Relaxed structures: In3P2As

Films of In3P2As with (11-20) faces were cut to different thicknesses. Each has the bulk's composition, and bare surfaces. Indices refer to the conventional cell of the ordered crystal (P3m1). On the cubic axes of the simpler crystal in which P and As aren't told apart, (11-20) is of the type {110}. The in-plane lattice was held at the bulk's, and all atoms relaxed.

The (11-20) surface of In3P2As (P3m1), 4.2 Å film, relaxed in r2SCAN (VASP):
12
Lattice="10.3517 0 0 0 7.3146 0 0 0 15.0991" pbc="T T F"
As 7.885 3.836 6.144
P 1.003 1.379 6.317
P 4.433 6.297 6.312
In 3.32 1.04 7.245
In 10.246 3.46 7.211
In 6.754 5.933 7.231
In 6.754 2.276 7.868
In 3.32 4.697 7.854
In 10.246 7.117 7.888
P 4.433 2.639 8.787
P 1.003 5.036 8.782
As 7.885 0.178 8.955

The (11-20) surface of In3P2As (P3m1), 6.3 Å film, relaxed in r2SCAN (VASP):
18
Lattice="10.3517 0 0 0 7.3146 0 0 0 17.1981" pbc="T T F"
As 7.747 3.61 6.172
P 0.895 1.223 6.308
P 4.27 6.096 6.308
In 6.731 5.924 6.808
In 3.34 1.053 6.868
In 10.269 3.484 6.851
In 0.198 0.19 8.599
As 7.886 0.167 8.599
P 4.423 2.612 8.599
In 7.012 2.675 8.599
P 0.983 5.033 8.599
In 3.571 5.061 8.599
In 3.34 1.053 10.331
In 10.269 3.484 10.347
In 6.731 5.924 10.39
P 0.895 1.223 10.891
P 4.27 6.096 10.89
As 7.747 3.61 11.026

The (11-20) surface of In3P2As (P3m1), 8.4 Å film, relaxed in r2SCAN (VASP):
24
Lattice="10.3517 0 0 0 7.3146 0 0 0 19.2972" pbc="T T F"
As 7.763 3.625 6.11
P 0.888 1.222 6.299
P 4.275 6.102 6.293
In 6.707 5.872 6.913
In 3.296 1.004 6.993
In 10.231 3.438 6.978
In 6.934 2.572 8.404
In 0.131 0.101 8.469
In 3.528 4.984 8.471
As 7.842 0.111 8.663
P 4.377 2.559 8.661
P 0.962 4.983 8.662
P 0.962 1.326 10.635
As 7.842 3.768 10.634
P 4.377 6.216 10.636
In 3.528 1.327 10.827
In 0.131 3.758 10.828
In 6.934 6.23 10.894
In 3.296 4.661 12.304
In 10.231 7.095 12.32
In 6.707 2.215 12.384
P 4.275 2.444 13.005
P 0.888 4.88 12.998
As 7.763 7.282 13.188
